Relaxed structures: Ag4Cu5

In Ag4Cu5, every Cu atom was replaced by Ni, Ru or Ir. Each began in the structure of Ag4Cu5, and the atoms and the lattice relaxed within its symmetry.

Ag4Cu5 (I4/mmm), relaxed in r2SCAN (VASP):
{"group": "I4/mmm", "cell": {"a": 2.912, "c": 29.916}, "sites": [["Ag", "4e", 0, 0, 0.2161], ["Ag", "4e", 0, 0, 0.352], ["Cu", "2a", 0, 0, 0], ["Cu", "4e", 0, 0, 0.0906], ["Cu", "4e", 0, 0, 0.4545]]}

Ag4Cu5 (I4/mmm), relaxed in PBEsol (VASP):
{"group": "I4/mmm", "cell": {"a": 2.881, "c": 29.79}, "sites": [["Ag", "4e", 0, 0, 0.2165], ["Ag", "4e", 0, 0, 0.3507], ["Cu", "2a", 0, 0, 0], ["Cu", "4e", 0, 0, 0.092], ["Cu", "4e", 0, 0, 0.4539]]}

Ag4Ni5 (I4/mmm), spin-polarized, unstable to distortion according to a learned potential, relaxed in r2SCAN (VASP):
{"group": "I4/mmm", "cell": {"a": 2.868, "c": 29.699}, "sites": [["Ag", "4e", 0, 0, 0.215], ["Ag", "4e", 0, 0, 0.3551], ["Ni", "2a", 0, 0, 0], ["Ni", "4e", 0, 0, 0.0858], ["Ni", "4e", 0, 0, 0.4561]]}

Ag4Ni5 (I4/mmm), spin-polarized, unstable to distortion according to a learned potential, relaxed in PBEsol (VASP):
{"group": "I4/mmm", "cell": {"a": 2.822, "c": 29.771}, "sites": [["Ag", "4e", 0, 0, 0.2154], ["Ag", "4e", 0, 0, 0.3538], ["Ni", "2a", 0, 0, 0], ["Ni", "4e", 0, 0, 0.0875], ["Ni", "4e", 0, 0, 0.456]]}

Ag4Ru5 (I4/mmm), relaxed in PBEsol (VASP):
{"group": "I4/mmm", "cell": {"a": 2.711, "c": 36.09}, "sites": [["Ag", "4e", 0, 0, 0.2198], ["Ag", "4e", 0, 0, 0.3406], ["Ru", "2a", 0, 0, 0], ["Ru", "4e", 0, 0, 0.1008], ["Ru", "4e", 0, 0, 0.4478]]}

Ag4Ir5 (I4/mmm), relaxed in PBEsol (VASP):
{"group": "I4/mmm", "cell": {"a": 2.736, "c": 36.357}, "sites": [["Ag", "4e", 0, 0, 0.2204], ["Ag", "4e", 0, 0, 0.3388], ["Ir", "2a", 0, 0, 0], ["Ir", "4e", 0, 0, 0.1031], ["Ir", "4e", 0, 0, 0.4469]]}

Ag4Ir5 (I4/mmm), held on the lattice of Ag4Cu5, relaxed in r2SCAN (VASP):
{"group": "I4/mmm", "cell": {"a": 2.915, "c": 29.867}, "sites": [["Ag", "4e", 0, 0, 0.2222], ["Ag", "4e", 0, 0, 0.3327], ["Ir", "2a", 0, 0, 0], ["Ir", "4e", 0, 0, 0.1101], ["Ir", "4e", 0, 0, 0.4426]]}

Ag4Ir5 (I4/mmm), held on the lattice of Ag4Cu5, relaxed in PBEsol (VASP):
{"group": "I4/mmm", "cell": {"a": 2.881, "c": 29.79}, "sites": [["Ag", "4e", 0, 0, 0.2224], ["Ag", "4e", 0, 0, 0.3322], ["Ir", "2a", 0, 0, 0], ["Ir", "4e", 0, 0, 0.1109], ["Ir", "4e", 0, 0, 0.4425]]}
